Relaxed structures: HfSn2S6

Sheets with different numbers of (001) layers were taken from layered HfSn2S6, stacked as in the bulk. Indices refer to the conventional cell of the ordered crystal (C2/m). On the hexagonal axes of the simpler crystal in which Sn and Hf aren't told apart, (001) is of the type {0001}. Each sheet stands free in vacuum, and its atoms and in-plane lattice relaxed.

HfSn2S6 (C2/m), relaxed in PBE+D3(BJ) (GPAW):
{"group": "C2/m", "cell": {"a": 19.055, "b": 3.64, "c": 5.809, "beta": 91.23}, "sites": [["Hf", "2a", 0, 0, 0], ["S", "4i", 0.0548, 0.5, 0.2533], ["S", "4i", 0.1096, 0, 0.7468], ["S", "4i", 0.2227, 0, 0.2537], ["Sn", "4i", 0.1663, 0.5, 0.9996]]}

A sheet of HfSn2S6 (C2/m), 1 layer, relaxed in PBE+D3(BJ) (GPAW):
9
Lattice="9.6932 -0.0009 0 -0.6838 3.5769 0 0 0 15.9504" pbc="T T F"
S 2.079 0.397 6.488
S 8.348 1.596 6.507
S 4.88 2.787 6.501
Hf 0 0 7.975
Sn 6.24 1.193 7.988
Sn 2.769 2.383 7.963
S 4.13 0.789 9.449
S 0.661 1.98 9.444
S 6.931 3.179 9.462

A sheet of HfSn2S6 (C2/m), 2 layers, relaxed in PBE+D3(BJ) (GPAW):
18
Lattice="9.6939 -0.0001 0 -0.6835 3.5756 0 0 0 21.7583" pbc="T T F"
S 2.079 0.398 6.475
S 8.357 1.597 6.485
S 4.881 2.786 6.476
Sn 2.774 2.383 7.944
Sn 6.247 1.194 7.959
Hf 9.008 3.575 7.963
S 4.135 0.791 9.426
S 0.66 1.979 9.426
S 6.93 3.178 9.435
S 1.961 0.375 12.323
S 8.231 1.573 12.332
S 4.756 2.762 12.332
Sn 6.118 1.169 13.814
Sn 2.645 2.359 13.8
Hf 8.894 3.553 13.796
S 4.01 0.767 15.282
S 0.535 1.955 15.274
S 6.812 3.155 15.283
